Crystal record: Ba3PbSn4O12 (Pmm2)

This crystal was derived from SrSnO3 (Imma) by replacing 75% of the Sr by Ba in an ordered pattern, then replacing Sr by Pb.

VASP relaxed the cell in PBEsol, with PBE PAW potentials (O, Sn_d, Ba_sv, Pb_d), a 520 eV cutoff, Gaussian smearing of 0.02 eV. That geometry also served for the hybrid HSE06@PBE (GPAW). A copy was also relaxed with the machine-learned potential MACE-MPA-0.

Computing times, on virtual CPUs of a shared server
Method | k-points | One run
PBEsol (VASP) | 4×3×3 | not given
HSE06@PBE (GPAW) | 2×2×2 | 4.3 min on 6 CPUs
MACE-MPA-0 | n/a | under 1 s on 1 CPU
One run is the wall time to compute the 20-atom cell from scratch, at fixed geometry with those k-points, plus any analysis of its bands, orbitals and charges, which differs between methods.

Spin-orbit coupling is left out of the properties listed below, though the crystal holds Pb.

The crystal is orthorhombic (Pmm2). Its primitive cell in fractional coordinates:
a, b, c = 5.824, 5.848, 8.219 Å; α, β, γ = 90°, 90°, 90°
O 0.754 0.7537 0.4776
O 0.2524 0.2525 0.981
O 0.246 0.7537 0.0224
O 0.7476 0.2525 0.519
O 0.2524 0.2525 0.519
O 0.754 0.7537 0.0224
O 0.246 0.7537 0.4776
O 0.7476 0.2525 0.981
O 0 0.4471 0.25
O 0.5 0.9638 0.75
O 0.5 0.035 0.25
O 0 0.534 0.75
Ba 0.5 0.4996 0.25
Ba 0 0.0013 0.75
Ba 0.5 0.4981 0.75
Pb 0 0.9973 0.25
Sn 0 0.4988 0.0015
Sn 0.5 0.0007 0.4985
Sn 0.5 0.0007 0.0015
Sn 0 0.4988 0.4985

Property | PBEsol | HSE06@PBE | MACE-MPA-0
Band gap (eV) | 1.26 | 2.56 | n/a
Formation energy (eV/atom) | −2.100 | n/a | −2.131
Volume per atom (Å³) | 14.00 | n/a | 14.48
Harmonic-mean electron mass (m_e) | 0.345 | n/a | n/a

In PBEsol the gap is nearly direct; the valence edge is mainly O p. Local-orbital PBE in the program CP2K disagrees on the harmonic-mean electron mass, giving 0.568 m_e.

At 0 K, MACE-MPA-0 finds it unstable, with imaginary vibration at the zone centre (down to 81i cm⁻¹).